KNa4CuO2Se (P4/mmm)

The starting structure is a calculated one from the Open Quantum Materials Database.

Method
Structure relaxed by r2SCAN in our DFT code. Also run on that structure: the hybrid HSE06 (our DFT code) and LDA+U (VASP; U = 5.2 eV on Cu d). Relaxed separately: PBEsol (our DFT code).

Computing times, on virtual CPUs of a shared AMD EPYC server
Method | k-points | One run
r2SCAN (our DFT code) | 6×6×3 | 28 s on 1 CPU
PBEsol (our DFT code) | 6×6×3 | 26 s on 1 CPU
LDA+U (VASP) | 6×6×3 | not given
r2SCAN+rVV10 (our DFT code) | 6×6×3 | 20 s on 1 CPU
HSEsol (VASP) | 3×3×2 | not given
HSE06 (our DFT code) | 3×3×2 | 24 s on 1 CPU
One run is the wall time to compute the 9-atom cell from scratch, at fixed geometry with those k-points, plus any analysis of its bands, orbitals and charges, which differs between methods.

Properties
Property | Method and value
Band gap (eV) | r2SCAN gives 1.90, HSE06 gives 2.81, PBEsol gives 1.45, LDA+U gives 1.59
Formation energy (eV/atom) | r2SCAN gives −1.248, PBEsol gives −1.100
Volume per atom (Å³) | r2SCAN gives 20.68, PBEsol gives 20.59
Mean static permittivity | r2SCAN gives 7.5, PBEsol gives 8.2
Bulk modulus (GPa) | PBEsol gives 35
Harmonic-mean electron mass (m_e) | r2SCAN gives 0.684, PBEsol gives 0.573, LDA+U gives 0.496

In r2SCAN the gap is indirect; the valence edge is mainly Cu d and O p; the conduction edge is mainly Na s and Cu d.

Stability
At 0 K, r2SCAN finds no imaginary vibration at the zone centre, though N12 in the program VASP finds it unstable, with imaginary vibration at the zone centre (down to 64i cm⁻¹).

Structure
data_KNa4CuO2Se
_symmetry_space_group_name_H-M 'P4/mmm'
_symmetry_Int_Tables_number 123
_cell_length_a 4.623
_cell_length_b 4.623
_cell_length_c 8.712
_cell_angle_alpha 90
_cell_angle_beta 90
_cell_angle_gamma 90
loop_
_atom_site_label
_atom_site_fract_x
_atom_site_fract_y
_atom_site_fract_z
O1 0 0 0.2956
Na1 0 0.5 0.254
K1 0 0 0
Cu1 0 0 0.5
Se1 0.5 0.5 0